Relaxed structures from a DFT study of O on C's site in SiC (F-43m)

They can include metastable forms and reference structures, such as a clean host or a free molecule. Learned potentials proposed many of the starting structures, and made any amorphous part.

A periodic cell (C35OSi36, charge +2), relaxed in r2SCAN:
72
Lattice="0 -4.3567 8.7134 8.7134 0 4.3567 -4.3567 8.7134 0" pbc="T T T"
O 1.109 1.078 1.079
C -1.078 3.256 1.079
Si 2.241 -0.058 2.235
Si -2.186 4.361 2.186
Si 0.003 6.536 2.184
Si -0.078 2.256 2.256
C 1.079 -1.073 3.25
C -1.081 1.08 3.255
C 3.251 1.101 3.253
C 1.096 3.256 3.259
C -1.09 5.448 3.263
C 3.268 5.445 3.267
C 1.088 7.63 3.268
Si 2.173 6.533 4.349
Si 0.002 0.002 4.37
Si 4.355 -0.005 4.36
Si 2.176 2.176 4.375
Si 6.521 2.176 4.358
Si -0.009 4.365 4.363
Si 4.353 4.35 4.355
Si -2.172 6.536 4.356
C 3.262 -1.088 5.446
C 5.436 1.092 5.441
C -1.09 3.267 5.447
C 3.264 3.266 5.444
C 1.09 5.446 5.448
C 5.448 5.439 5.44
C -3.268 5.452 5.438
C 1.084 1.085 5.454
C 3.283 7.637 5.453
Si 0.003 -2.177 6.521
Si 4.361 -2.168 6.532
Si 2.185 0.006 6.538
Si 6.52 0.003 6.529
Si 0 2.182 6.543
Si 4.35 2.181 6.537
Si -2.178 4.364 6.52
Si 2.181 4.356 6.538
Si 4.36 6.52 6.532
C 1.079 -1.103 7.64
C 5.448 -1.088 7.625
C -1.089 1.089 7.627
C 3.265 1.089 7.628
C -3.255 3.281 7.633
C 1.088 3.272 7.626
C 5.445 3.266 7.622
C -1.098 5.439 7.637
C 3.27 5.448 7.62
Si 6.543 -2.176 8.71
Si 2.242 -2.118 8.652
Si 0.002 0.015 8.716
Si 4.36 0.007 8.707
Si -2.177 2.167 8.714
Si 2.18 2.186 8.712
Si 6.526 2.189 8.718
Si 0.019 4.362 8.716
Si 4.355 4.358 8.708
C 5.455 -3.261 9.807
C 3.253 -1.101 9.813
C 7.627 -1.088 9.803
C 1.086 1.097 9.801
C 5.45 1.084 9.806
C -1.1 3.284 9.792
C 3.272 3.271 9.803
Si 4.37 -2.177 10.893
Si 2.174 0.016 10.89
Si 6.54 -0.003 10.896
Si 4.351 2.177 10.885
Si 2.18 4.351 10.887
C 7.641 -3.257 11.996
C 5.447 -1.092 11.981
Si 4.296 4.291 13.002

A periodic cell (C35OSi36), relaxed in r2SCAN:
72
Lattice="0 -4.3567 8.7134 8.7134 0 4.3567 -4.3567 8.7134 0" pbc="T T T"
O 1.109 1.07 1.058
C -1.083 3.256 1.072
Si 2.258 -0.088 2.247
Si -2.173 4.347 2.181
Si 0.008 6.535 2.18
Si -0.086 2.278 2.272
C 1.084 -1.094 3.257
C -1.081 1.075 3.253
C 3.269 1.092 3.251
C 1.107 3.262 3.263
C -1.084 5.44 3.256
C 3.275 5.439 3.262
C 1.097 7.62 3.261
Si 0.004 -0.01 4.35
Si 4.357 -0.016 4.343
Si -2.178 2.183 4.347
Si 6.536 2.177 4.343
Si 4.361 4.344 4.346
Si -0.003 4.351 4.348
Si -2.165 6.533 4.345
Si 2.186 6.537 4.344
Si 2.189 2.181 4.353
C 3.271 -1.097 5.439
C 1.095 1.081 5.435
C 5.448 1.083 5.436
C -1.082 3.256 5.438
C 3.275 3.26 5.44
C -3.26 5.44 5.44
C 1.098 5.44 5.439
C 5.455 5.442 5.436
C 3.283 7.628 5.448
Si 0.005 -2.178 6.526
Si 4.364 -2.175 6.531
Si 2.191 -0.007 6.533
Si 6.534 -0.01 6.533
Si 0.008 2.175 6.532
Si 4.36 2.173 6.532
Si -2.165 4.344 6.525
Si 2.187 4.347 6.532
Si 4.361 6.528 6.533
C 1.086 -1.102 7.621
C 5.451 -1.099 7.618
C -1.08 1.081 7.616
C 3.271 1.082 7.621
C -3.246 3.259 7.616
C 1.097 3.258 7.615
C 5.449 3.259 7.614
C -1.086 5.431 7.626
C 3.276 5.439 7.615
Si 2.241 -2.121 8.637
Si 6.546 -2.183 8.7
Si 0.003 -0.004 8.7
Si 4.358 -0.011 8.697
Si -2.164 2.169 8.699
Si 2.186 2.177 8.706
Si 0.019 4.346 8.7
Si 4.363 4.348 8.701
C 5.459 -3.272 9.798
C 3.264 -1.109 9.802
C 7.631 -1.097 9.793
C 1.094 1.081 9.796
C 5.45 1.08 9.799
C -1.081 3.265 9.782
C 3.276 3.262 9.796
Si 4.371 -2.179 10.89
Si 2.188 -0.004 10.894
Si 6.546 -0.011 10.889
Si 4.359 2.175 10.885
Si 2.191 4.343 10.891
C 7.639 -3.266 11.983
C 5.454 -1.096 11.973
Si 4.309 4.279 12.989

A periodic cell (C35OSi36, charge +1, atomic moments summing to 0.3 μB), relaxed in r2SCAN:
72
Lattice="0 -4.3567 8.7134 8.7134 0 4.3567 -4.3567 8.7134 0" pbc="T T T"
O 1.101 1.084 1.082
C -1.082 3.259 1.08
Si 2.244 -0.067 2.247
Si -2.183 4.357 2.187
Si 0 6.539 2.184
Si -0.074 2.261 2.257
C 1.078 -1.079 3.259
C -1.082 1.082 3.258
C 3.258 1.101 3.256
C 1.099 3.263 3.263
C -1.091 5.447 3.265
C 3.268 5.445 3.267
C 1.089 7.627 3.267
Si 0 0.001 4.366
Si 4.355 -0.005 4.354
Si -2.184 2.189 4.359
Si 2.18 2.182 4.367
Si 6.525 2.181 4.355
Si -0.008 4.361 4.359
Si 4.354 4.352 4.355
Si -2.173 6.538 4.356
Si 2.176 6.537 4.35
C 3.265 -1.088 5.445
C 1.087 1.089 5.45
C 5.44 1.091 5.442
C -1.089 3.267 5.448
C 3.266 3.267 5.446
C 1.09 5.447 5.446
C 5.447 5.444 5.443
C -3.268 5.45 5.443
C 3.277 7.634 5.456
Si 0 -2.174 6.527
Si 4.359 -2.168 6.534
Si 2.185 0.004 6.537
Si 6.524 0.002 6.535
Si 0 2.182 6.542
Si 4.354 2.182 6.537
Si -2.178 4.358 6.528
Si 2.181 4.356 6.537
Si 4.357 6.527 6.538
C 1.079 -1.096 7.633
C 5.447 -1.09 7.625
C -1.089 1.09 7.626
C 3.266 1.09 7.626
C -3.256 3.273 7.63
C 1.09 3.269 7.624
C 5.444 3.266 7.623
C -1.096 5.439 7.635
C 3.269 5.447 7.622
Si 2.241 -2.11 8.645
Si 6.542 -2.175 8.71
Si -0.001 0.01 8.712
Si 4.357 0.003 8.705
Si -2.176 2.171 8.713
Si 2.179 2.183 8.712
Si 0.014 4.357 8.712
Si 4.356 4.358 8.71
C 5.453 -3.265 9.804
C 3.258 -1.1 9.81
C 7.625 -1.088 9.802
C 1.085 1.093 9.802
C 5.447 1.086 9.805
C -1.097 3.279 9.792
C 3.269 3.269 9.802
Si 4.369 -2.176 10.893
Si 2.178 0.01 10.892
Si 6.539 -0.002 10.896
Si 4.351 2.179 10.887
Si 2.181 4.351 10.891
C 7.634 -3.257 11.991
C 5.447 -1.089 11.98
Si 4.291 4.285 12.997

A periodic cell (C35OSi36), relaxed in r2SCAN:
72
Lattice="0 -4.3567 8.7134 8.7134 0 4.3567 -4.3567 8.7134 0" pbc="T T T"
C -1.078 3.245 1.081
O 1.171 1.194 1.188
Si 2.238 -0.05 2.249
Si -0.03 2.238 2.233
Si -2.179 4.342 2.182
Si 2.176 4.358 2.182
Si -0.015 6.54 2.179
C -1.075 1.081 3.243
C 1.075 -1.083 3.252
C 3.268 1.099 3.265
C 1.095 3.268 3.268
C -1.096 5.439 3.257
C 3.262 5.44 3.262
C 1.077 7.619 3.26
Si 6.527 2.18 4.349
Si 4.348 4.347 4.349
Si -0.014 4.351 4.35
Si -2.179 6.536 4.342
Si 2.161 6.527 4.341
Si -0.006 -0.006 4.352
Si 4.35 -0.011 4.35
Si 2.181 2.186 4.36
C 3.259 -1.097 5.44
C 1.084 1.083 5.441
C 5.44 1.085 5.441
C -1.096 3.26 5.44
C 3.264 3.264 5.447
C -3.274 5.445 5.438
C 1.078 5.436 5.443
C 5.446 5.44 5.438
C 3.25 7.608 5.454
Si -0.007 -2.175 6.528
Si 4.347 -2.174 6.537
Si 2.178 -0.008 6.536
Si 6.526 -0.006 6.536
Si -0.007 2.178 6.534
Si 4.349 2.175 6.537
Si -2.182 4.35 6.527
Si 2.174 4.351 6.536
Si 4.353 6.527 6.535
C 1.076 -1.105 7.63
C 5.442 -1.097 7.618
C -1.093 1.085 7.621
C 3.258 1.082 7.621
C -3.256 3.245 7.599
C 1.08 3.263 7.618
C 5.44 3.259 7.616
C -1.115 5.438 7.637
C 3.265 5.442 7.617
Si 6.535 -2.18 8.702
Si 2.225 -2.113 8.667
Si -0.01 -0.004 8.703
Si 4.351 -0.007 8.698
Si -2.18 2.174 8.702
Si 2.17 2.178 8.702
Si 6.533 2.182 8.7
Si 4.35 4.349 8.7
Si -0.003 4.352 8.699
C 5.439 -3.269 9.793
C 3.263 -1.092 9.806
C 7.62 -1.093 9.795
C 1.076 1.087 9.797
C 5.443 1.076 9.791
C -1.109 3.282 9.787
C 3.26 3.261 9.789
Si 4.362 -2.171 10.895
Si 6.535 -0.008 10.892
Si 4.343 2.167 10.873
Si 2.167 4.339 10.88
C 7.604 -3.26 11.964
C 5.445 -1.091 11.979
Si 4.195 4.187 12.896

A periodic cell (C71OSi72, charge +2), relaxed in r2SCAN:
144
Lattice="-8.7134 -6.535 6.535 -8.7134 -6.535 -6.535 8.7134 -6.535 6.535" pbc="T T T"
C -9.787 -7.608 -5.437
Si -6.47 -6.599 -4.295
C -9.802 -9.8 -3.269
C -5.447 -9.798 -3.27
C -7.633 -7.607 -3.285
C -5.463 -5.436 -3.284
Si -4.36 -10.891 -2.177
Si -10.89 -8.712 -2.179
Si -6.53 -8.718 -2.173
Si -8.711 -6.534 -2.163
Si -4.351 -6.539 -2.174
C -14.174 -11.99 -1.075
C -11.982 -9.803 -1.088
C -7.625 -9.797 -1.094
C -3.266 -9.803 -1.088
C -9.802 -7.623 -1.091
C -5.446 -7.621 -1.094
C -3.271 -5.443 -1.094
Si -13.054 -13.068 0.001
Si -8.713 -13.069 0
Si -10.884 -10.89 -0.001
Si -6.537 -10.891 0
Si -2.193 -10.893 0.002
Si -8.712 -8.713 0.002
Si -4.359 -8.714 0
Si 0.003 -8.697 0.001
Si -6.534 -6.536 0.005
Si -2.179 -6.534 -0.002
Si -4.357 -4.355 0
Si -0.001 -4.361 -0.001
Si -2.185 -2.183 -0.006
C -14.174 -14.143 1.079
C -11.979 -11.98 1.089
C -7.625 -11.981 1.089
C -3.271 -11.98 1.089
O 1.102 -11.989 1.082
C -9.803 -9.801 1.09
C -5.446 -9.8 1.088
C -1.074 -9.817 1.08
C -7.624 -7.623 1.089
C -3.265 -7.627 1.086
C 1.089 -7.621 1.089
C -5.442 -5.445 1.088
C -1.093 -5.445 1.088
C -3.265 -3.262 1.091
C 1.09 -3.269 1.089
Si -10.884 -13.07 2.179
Si -6.537 -13.07 2.178
Si -2.194 -13.067 2.175
Si -13.056 -10.893 2.177
Si -8.713 -10.892 2.178
Si -4.365 -10.89 2.179
Si -10.889 -8.714 2.178
Si -6.537 -8.714 2.177
Si -2.187 -8.706 2.183
Si 2.176 -8.697 2.176
Si -8.715 -6.536 2.173
Si -4.357 -6.535 2.178
Si -0.002 -6.528 2.178
Si -2.179 -4.356 2.179
Si 2.18 -4.361 2.179
Si 0.002 -2.193 2.176
Si -0.076 -10.815 2.254
C -11.983 -14.157 3.266
C -7.625 -14.164 3.272
C -3.265 -14.158 3.266
C -9.803 -11.98 3.269
C -5.446 -11.982 3.269
C -1.075 -11.99 3.253
C -11.983 -9.803 3.267
C -7.623 -9.799 3.272
C -3.267 -9.803 3.266
C 1.097 -9.817 3.253
C -9.803 -7.621 3.272
C -5.447 -7.623 3.269
C -1.089 -7.627 3.264
C 3.265 -7.626 3.266
C -3.27 -5.447 3.271
C 1.088 -5.445 3.266
Si -8.72 -8.72 4.35
Si -6.537 -6.533 4.34
Si -10.89 -15.248 4.357
Si -6.529 -15.243 4.351
Si -8.712 -13.068 4.356
Si -4.359 -13.07 4.356
Si -10.889 -10.892 4.355
Si -6.536 -10.894 4.356
Si -2.187 -10.886 4.363
Si 2.176 -10.893 4.373
Si -4.359 -8.713 4.357
Si -0.008 -8.705 4.364
Si 4.354 -8.713 4.356
Si -2.177 -6.534 4.357
Si 2.176 -6.532 4.357
Si -4.35 -4.351 4.351
Si 0.001 -4.357 4.357
C -9.802 -14.161 5.446
C -5.446 -14.163 5.448
C -7.624 -11.981 5.447
C -3.265 -11.983 5.442
C 1.088 -11.981 5.448
C -9.802 -9.798 5.449
C -5.446 -9.801 5.446
C -1.089 -9.805 5.442
C 3.266 -9.803 5.444
C -3.269 -7.623 5.446
C 1.089 -7.628 5.441
C 5.446 -7.622 5.447
C -1.09 -5.446 5.444
C 3.267 -5.444 5.444
C -9.786 -18.506 5.462
C -7.633 -16.355 5.462
C -7.615 -7.61 5.46
Si -6.469 -17.363 6.469
Si -4.351 -15.243 6.53
Si -6.533 -13.064 6.534
Si -2.179 -13.071 6.536
Si -4.357 -10.892 6.535
Si -0.002 -10.891 6.541
Si -6.536 -8.729 6.535
Si -2.177 -8.712 6.536
Si 2.176 -8.713 6.536
Si -8.779 -6.604 6.466
Si 4.348 -6.535 6.534
C -5.462 -16.353 7.633
C -3.27 -14.163 7.627
C -5.442 -11.981 7.625
C -1.093 -11.981 7.625
C -3.271 -9.798 7.622
C 1.088 -9.803 7.624
C -1.09 -7.625 7.623
C 3.267 -7.625 7.625
Si -4.356 -13.07 8.715
Si -2.179 -10.891 8.713
Si 2.179 -10.891 8.707
Si -4.351 -8.718 8.718
Si 0 -8.713 8.711
Si 4.354 -8.712 8.713
C -3.265 -11.978 9.807
C 1.089 -11.98 9.8
C -1.089 -9.803 9.804
C 3.266 -9.805 9.806
Si -2.185 -13.075 10.887
Si 0.002 -10.893 10.876

A periodic cell (C71OSi72), relaxed in r2SCAN:
144
Lattice="-8.7134 -6.535 6.535 -8.7134 -6.535 -6.535 8.7134 -6.535 6.535" pbc="T T T"
C -9.795 -7.616 -5.437
Si -6.457 -6.615 -4.293
C -7.63 -7.613 -3.275
C -5.457 -5.439 -3.278
Si -13.07 -10.885 -2.18
Si -4.359 -10.892 -2.177
Si -10.888 -8.711 -2.181
Si -6.527 -8.714 -2.175
Si -8.714 -6.536 -2.171
Si -4.357 -6.541 -2.177
C -14.169 -11.987 -1.08
C -5.446 -11.98 -1.089
C -11.98 -9.803 -1.09
C -7.624 -9.8 -1.095
C -3.266 -9.802 -1.089
C -9.801 -7.623 -1.09
C -5.446 -7.622 -1.087
C -3.271 -5.443 -1.095
Si -10.887 -10.888 0
Si -6.535 -10.89 0
Si -2.185 -10.888 0
Si -8.712 -8.714 0
Si -4.358 -8.714 0.001
Si -0.002 -8.707 -0.002
Si -6.536 -6.533 0.003
Si -2.179 -6.531 -0.001
Si -4.358 -4.357 -0.001
Si -0.001 -4.359 0
Si -2.182 -2.178 -0.006
C -11.981 -11.98 1.089
C -7.624 -11.98 1.09
C -3.267 -11.98 1.089
O 1.105 -11.994 1.067
C -9.802 -9.8 1.089
C -5.446 -9.801 1.089
C -1.089 -9.802 1.079
C -7.624 -7.624 1.09
C -3.269 -7.622 1.089
C 1.089 -7.626 1.09
C -5.447 -5.444 1.089
C -1.092 -5.444 1.089
C -3.267 -3.266 1.089
C 1.089 -3.264 1.09
Si -13.064 -15.251 2.185
Si -8.713 -15.246 2.179
Si -4.358 -15.246 2.177
Si -10.887 -13.071 2.179
Si -6.535 -13.071 2.18
Si -2.185 -13.072 2.178
Si -13.064 -10.887 2.178
Si -8.713 -10.889 2.179
Si -4.361 -10.889 2.18
Si -10.89 -8.714 2.177
Si -6.536 -8.715 2.179
Si -2.186 -8.708 2.186
Si 2.181 -8.708 2.179
Si -4.359 -6.531 2.178
Si -0.002 -6.529 2.178
Si -2.18 -4.359 2.179
Si 2.179 -4.36 2.179
Si -0.003 -2.182 2.18
Si -0.094 -10.794 2.261
C -9.802 -16.337 3.269
C -11.98 -14.158 3.269
C -7.625 -14.161 3.274
C -3.266 -14.158 3.267
C -9.802 -11.979 3.267
C -5.446 -11.981 3.268
C -1.081 -11.987 3.26
C -11.983 -9.802 3.267
C -7.624 -9.8 3.273
C -3.27 -9.802 3.269
C 1.095 -9.808 3.264
C -9.802 -7.621 3.267
C -5.447 -7.623 3.268
C -1.09 -7.623 3.265
C 3.267 -7.624 3.265
C -3.272 -5.446 3.272
C 1.089 -5.446 3.267
C -1.089 -3.266 3.265
C 3.268 -3.266 3.265
Si -6.533 -6.536 4.349
Si -10.888 -15.248 4.36
Si -6.527 -15.247 4.355
Si -8.714 -13.067 4.357
Si -4.359 -13.069 4.356
Si -10.89 -10.891 4.356
Si -6.535 -10.893 4.358
Si -2.182 -10.884 4.361
Si 2.179 -10.89 4.364
Si -8.721 -8.715 4.354
Si -4.361 -8.712 4.36
Si -0.011 -8.709 4.362
Si 4.353 -8.714 4.354
Si -2.177 -6.532 4.358
Si 2.179 -6.532 4.356
Si -0.001 -4.358 4.356
C -9.802 -14.159 5.449
C -5.446 -14.159 5.449
C -7.624 -11.98 5.447
C -3.266 -11.983 5.442
C 1.089 -11.98 5.443
C -9.803 -9.801 5.449
C -5.446 -9.802 5.449
C -1.089 -9.804 5.449
C 3.266 -9.802 5.445
C -3.268 -7.623 5.446
C 1.089 -7.625 5.441
C 5.445 -7.622 5.445
C -1.089 -5.446 5.446
C -9.79 -18.509 5.458
C -7.63 -16.349 5.454
C -7.618 -7.615 5.452
Si -6.468 -17.359 6.474
Si -4.353 -15.247 6.529
Si -6.534 -13.065 6.535
Si -2.177 -13.069 6.535
Si -4.356 -10.894 6.535
Si 0 -10.893 6.538
Si -6.533 -8.719 6.534
Si -2.178 -8.711 6.537
Si 2.177 -8.711 6.535
Si -8.779 -6.607 6.472
Si -4.349 -6.537 6.534
Si 0 -6.535 6.535
Si 4.352 -6.537 6.535
C -5.454 -16.345 7.632
C -3.269 -14.16 7.625
C -5.444 -11.98 7.625
C -1.089 -11.981 7.625
C -3.268 -9.803 7.625
C 1.088 -9.801 7.624
C -5.447 -7.621 7.614
C -1.089 -7.624 7.624
C 3.267 -7.625 7.624
Si -4.356 -13.066 8.715
Si 0.001 -13.068 8.711
Si -2.177 -10.893 8.714
Si 2.177 -10.892 8.71
C -3.264 -11.979 9.809
C 1.089 -11.98 9.806
C 3.266 -9.804 9.801
Si -2.178 -13.075 10.891
Si -0.002 -10.889 10.884

A periodic cell (C71OSi72, charge +1, atomic moments summing to 0.2 μB), relaxed in r2SCAN:
144
Lattice="-8.7134 -6.535 6.535 -8.7134 -6.535 -6.535 8.7134 -6.535 6.535" pbc="T T T"
C -9.793 -7.614 -5.436
Si -6.464 -6.606 -4.292
C -7.632 -7.611 -3.279
C -5.459 -5.437 -3.28
Si -13.066 -10.886 -2.181
Si -4.359 -10.891 -2.177
Si -10.889 -8.712 -2.179
Si -6.528 -8.716 -2.174
Si -8.713 -6.535 -2.167
Si -4.354 -6.54 -2.175
C -14.171 -11.988 -1.076
C -11.981 -9.803 -1.088
C -7.625 -9.799 -1.094
C -3.266 -9.802 -1.088
C -9.801 -7.623 -1.09
C -5.447 -7.621 -1.09
C -3.271 -5.443 -1.094
Si -10.885 -10.89 0
Si -6.535 -10.891 0
Si -2.189 -10.89 0.001
Si -8.712 -8.714 0.001
Si -4.359 -8.714 0.001
Si -0.001 -8.702 0
Si -6.535 -6.534 0.005
Si -2.179 -6.532 -0.001
Si -4.357 -4.356 0
Si -0.001 -4.361 0
Si -2.184 -2.182 -0.005
C -11.98 -11.981 1.089
C -7.624 -11.981 1.09
C -3.268 -11.98 1.089
O 1.098 -11.986 1.084
C -9.802 -9.801 1.09
C -5.446 -9.801 1.089
C -1.081 -9.811 1.08
C -7.624 -7.624 1.09
C -3.267 -7.625 1.088
C 1.089 -7.624 1.09
C -5.444 -5.446 1.089
C -1.092 -5.445 1.089
C -3.266 -3.265 1.091
C 1.089 -3.267 1.09
Si -13.065 -15.251 2.184
Si -4.359 -15.247 2.179
Si -10.886 -13.071 2.179
Si -6.535 -13.07 2.179
Si -2.19 -13.07 2.178
Si -13.059 -10.89 2.178
Si -8.713 -10.891 2.179
Si -4.363 -10.89 2.179
Si -10.889 -8.714 2.178
Si -6.536 -8.714 2.178
Si -2.185 -8.708 2.184
Si 2.179 -8.703 2.178
Si -8.714 -6.534 2.175
Si -4.358 -6.534 2.179
Si -0.001 -6.53 2.179
Si -2.179 -4.358 2.18
Si 2.18 -4.361 2.179
Si -0.001 -2.188 2.179
Si -0.077 -10.812 2.252
C -9.802 -16.338 3.27
C -11.981 -14.157 3.267
C -7.625 -14.162 3.273
C -3.266 -14.158 3.267
C -9.803 -11.98 3.269
C -5.446 -11.982 3.269
C -1.077 -11.988 3.256
C -11.982 -9.802 3.268
C -7.623 -9.8 3.272
C -3.268 -9.803 3.267
C 1.097 -9.813 3.259
C -9.802 -7.621 3.269
C -5.447 -7.623 3.269
C -1.089 -7.626 3.265
C 3.267 -7.625 3.266
C -3.27 -5.448 3.272
C 1.089 -5.446 3.267
C -1.088 -3.266 3.267
C 3.267 -3.264 3.265
Si -6.535 -6.535 4.346
Si -10.889 -15.248 4.358
Si -6.528 -15.245 4.353
Si -8.713 -13.068 4.357
Si -4.359 -13.069 4.356
Si -10.89 -10.892 4.356
Si -6.536 -10.893 4.358
Si -2.183 -10.886 4.362
Si 2.178 -10.891 4.369
Si -8.72 -8.718 4.352
Si -4.359 -8.712 4.358
Si -0.008 -8.708 4.363
Si 4.354 -8.713 4.356
Si -2.176 -6.534 4.358
Si 2.178 -6.533 4.357
Si 0.001 -4.358 4.357
C -9.802 -14.16 5.448
C -5.446 -14.161 5.449
C -7.624 -11.98 5.447
C -3.265 -11.983 5.443
C 1.089 -11.98 5.446
C -9.802 -9.8 5.449
C -5.446 -9.801 5.448
C -1.088 -9.805 5.445
C 3.267 -9.802 5.445
C -3.269 -7.624 5.447
C 1.09 -7.627 5.442
C 5.446 -7.622 5.447
C -1.089 -5.447 5.446
C 3.268 -5.445 5.446
C -9.789 -18.508 5.459
C -7.632 -16.35 5.458
C -7.616 -7.613 5.456
Si -6.466 -17.357 6.47
Si -4.351 -15.245 6.53
Si -6.534 -13.065 6.535
Si -2.178 -13.07 6.536
Si -4.356 -10.893 6.535
Si -0.001 -10.892 6.54
Si -6.534 -8.724 6.535
Si -2.176 -8.712 6.536
Si 2.177 -8.712 6.537
Si -8.784 -6.609 6.467
Si -4.345 -6.536 6.536
Si 0 -6.535 6.536
Si 4.35 -6.536 6.535
C -5.456 -16.348 7.633
C -3.269 -14.161 7.626
C -5.443 -11.98 7.625
C -1.091 -11.981 7.625
C -3.269 -9.8 7.624
C 1.089 -9.803 7.625
C -5.455 -7.614 7.615
C -1.089 -7.625 7.624
C 3.267 -7.625 7.625
Si -4.356 -13.068 8.715
Si -2.178 -10.892 8.714
Si 2.179 -10.892 8.71
Si 0.001 -8.712 8.713
C -3.265 -11.978 9.808
C 1.089 -11.98 9.804
C 3.267 -9.805 9.805
Si -2.182 -13.075 10.889
Si 0 -10.891 10.881

A periodic cell (C35OSi36, charge +2), relaxed in HSE06:
72
Lattice="0 -4.3567 8.7134 8.7134 0 4.3567 -4.3567 8.7134 0" pbc="T T T"
O 1.109 1.078 1.079
C -1.078 3.256 1.079
Si 2.241 -0.058 2.235
Si -2.186 4.361 2.186
Si 0.003 6.536 2.184
Si -0.078 2.256 2.256
C 1.079 -1.073 3.25
C -1.081 1.08 3.255
C 3.251 1.101 3.253
C 1.096 3.256 3.259
C -1.09 5.448 3.263
C 3.268 5.445 3.267
C 1.088 7.63 3.268
Si 2.173 6.533 4.349
Si 0.002 0.002 4.37
Si 4.355 -0.005 4.36
Si 2.176 2.176 4.375
Si 6.521 2.176 4.358
Si -0.009 4.365 4.363
Si 4.353 4.35 4.355
Si -2.172 6.536 4.356
C 3.262 -1.088 5.446
C 5.436 1.092 5.441
C -1.09 3.267 5.447
C 3.264 3.266 5.444
C 1.09 5.446 5.448
C 5.448 5.439 5.44
C -3.268 5.452 5.438
C 1.084 1.085 5.454
C 3.283 7.637 5.453
Si 0.003 -2.177 6.521
Si 4.361 -2.168 6.532
Si 2.185 0.006 6.538
Si 6.52 0.003 6.529
Si 0 2.182 6.543
Si 4.35 2.181 6.537
Si -2.178 4.364 6.52
Si 2.181 4.356 6.538
Si 4.36 6.52 6.532
C 1.079 -1.103 7.64
C 5.448 -1.088 7.625
C -1.089 1.089 7.627
C 3.265 1.089 7.628
C -3.255 3.281 7.633
C 1.088 3.272 7.626
C 5.445 3.266 7.622
C -1.098 5.439 7.637
C 3.27 5.448 7.62
Si 6.543 -2.176 8.71
Si 2.242 -2.118 8.652
Si 0.002 0.015 8.716
Si 4.36 0.007 8.707
Si -2.177 2.167 8.714
Si 2.18 2.186 8.712
Si 6.526 2.189 8.718
Si 0.019 4.362 8.716
Si 4.355 4.358 8.708
C 5.455 -3.261 9.807
C 3.253 -1.101 9.813
C 7.627 -1.088 9.803
C 1.086 1.097 9.801
C 5.45 1.084 9.806
C -1.1 3.284 9.792
C 3.272 3.271 9.803
Si 4.37 -2.177 10.893
Si 2.174 0.016 10.89
Si 6.54 -0.003 10.896
Si 4.351 2.177 10.885
Si 2.18 4.351 10.887
C 7.641 -3.257 11.996
C 5.447 -1.092 11.981
Si 4.296 4.291 13.002

A periodic cell (C35OSi36, charge +1, net moment 1 μB), relaxed in HSE06:
72
Lattice="0 -4.3567 8.7134 8.7134 0 4.3567 -4.3567 8.7134 0" pbc="T T T"
O 1.101 1.084 1.082
C -1.082 3.259 1.08
Si 2.244 -0.067 2.247
Si -2.183 4.357 2.187
Si 0 6.539 2.184
Si -0.074 2.261 2.257
C 1.078 -1.079 3.259
C -1.082 1.082 3.258
C 3.258 1.101 3.256
C 1.099 3.263 3.263
C -1.091 5.447 3.265
C 3.268 5.445 3.267
C 1.089 7.627 3.267
Si 0 0.001 4.366
Si 4.355 -0.005 4.354
Si -2.184 2.189 4.359
Si 2.18 2.182 4.367
Si 6.525 2.181 4.355
Si -0.008 4.361 4.359
Si 4.354 4.352 4.355
Si -2.173 6.538 4.356
Si 2.176 6.537 4.35
C 3.265 -1.088 5.445
C 1.087 1.089 5.45
C 5.44 1.091 5.442
C -1.089 3.267 5.448
C 3.266 3.267 5.446
C 1.09 5.447 5.446
C 5.447 5.444 5.443
C -3.268 5.45 5.443
C 3.277 7.634 5.456
Si 0 -2.174 6.527
Si 4.359 -2.168 6.534
Si 2.185 0.004 6.537
Si 6.524 0.002 6.535
Si 0 2.182 6.542
Si 4.354 2.182 6.537
Si -2.178 4.358 6.528
Si 2.181 4.356 6.537
Si 4.357 6.527 6.538
C 1.079 -1.096 7.633
C 5.447 -1.09 7.625
C -1.089 1.09 7.626
C 3.266 1.09 7.626
C -3.256 3.273 7.63
C 1.09 3.269 7.624
C 5.444 3.266 7.623
C -1.096 5.439 7.635
C 3.269 5.447 7.622
Si 2.241 -2.11 8.645
Si 6.542 -2.175 8.71
Si -0.001 0.01 8.712
Si 4.357 0.003 8.705
Si -2.176 2.171 8.713
Si 2.179 2.183 8.712
Si 0.014 4.357 8.712
Si 4.356 4.358 8.71
C 5.453 -3.265 9.804
C 3.258 -1.1 9.81
C 7.625 -1.088 9.802
C 1.085 1.093 9.802
C 5.447 1.086 9.805
C -1.097 3.279 9.792
C 3.269 3.269 9.802
Si 4.369 -2.176 10.893
Si 2.178 0.01 10.892
Si 6.539 -0.002 10.896
Si 4.351 2.179 10.887
Si 2.181 4.351 10.891
C 7.634 -3.257 11.991
C 5.447 -1.089 11.98
Si 4.291 4.285 12.997
